Computed properties of Sn5Zn2Se3Te4 (Imm2)

This crystal was modelled from Pb5Zn2Se3Te4 (Imm2; itself made from PbTe by substitution) by replacing Pb by Sn.

How was it computed?
Structure relaxed by PBEsol in the program VASP. Also run on that structure: r2SCAN-L (VASP). Relaxed separately: the machine-learned potential PET-MAD-S 1.6 and r2SCAN (VASP).

Computing times, on virtual CPUs of a shared Intel Xeon server
Method | k-points | One run
PBEsol (VASP) | 7×7×7 | 3.2 min on 16 CPUs
r2SCAN-L (VASP) | 7×7×7 | 3.2 min on 16 CPUs
r2SCAN (VASP) | 7×7×7 | 6 min on 16 CPUs
PET-MAD-S 1.6 | n/a | under 1 s on 1 CPU
One run is the wall time to compute the 14-atom cell from scratch, at fixed geometry with those k-points, plus any analysis of its bands, orbitals and charges, which differs between methods.

A machine-learned potential finds that this structure, once disturbed, distorts and gains at least 38 meV per atom. r2SCAN-L is an orbital-free form of r2SCAN, which takes the density's Laplacian in place of the kinetic energy density. The density of states is a broadened average over interpolated bands, and can be 20% or more from the value at the Fermi level itself.

Where are the atoms?
The crystal is orthorhombic (Imm2). Its primitive cell in extended XYZ format, in Å:
14
Lattice="-4.1696 0 0 0 6.0795 0 2.0848 -3.0397 -14.7641" pbc="T T T"
Zn -2.085 0 -2.338
Zn 0 3.04 -4.156
Se 0 0 -0.364
Se 0 0 -8.226
Se 0 0 -3.965
Te -2.085 3.04 -10.631
Te -2.085 3.04 -6.012
Te -2.085 3.04 -2.346
Te 0 0 -12.622
Sn -2.085 0 -10.298
Sn -2.085 0 -6.082
Sn 0 3.04 -13.048
Sn 0 3.04 -8.388
Sn 0 3.04 -0.109

What does the calculation predict?
Property | Method and value
Formation energy (eV/atom) | PBEsol gives −0.280, PET-MAD-S 1.6 gives −0.310
Volume per atom (Å³) | PBEsol gives 26.73, PET-MAD-S 1.6 gives 28.65, r2SCAN gives 28.66
Density of states within 0.4 eV of E_F (states/eV per atom) | PBEsol gives 0.24, r2SCAN-L gives 0.19, r2SCAN gives 0.15

It has no band gap in PBEsol.

What is known of its stability?
At 0 K, PET-MAD-S 1.6 finds it unstable, with imaginary vibration at the zone centre (down to 121i cm⁻¹).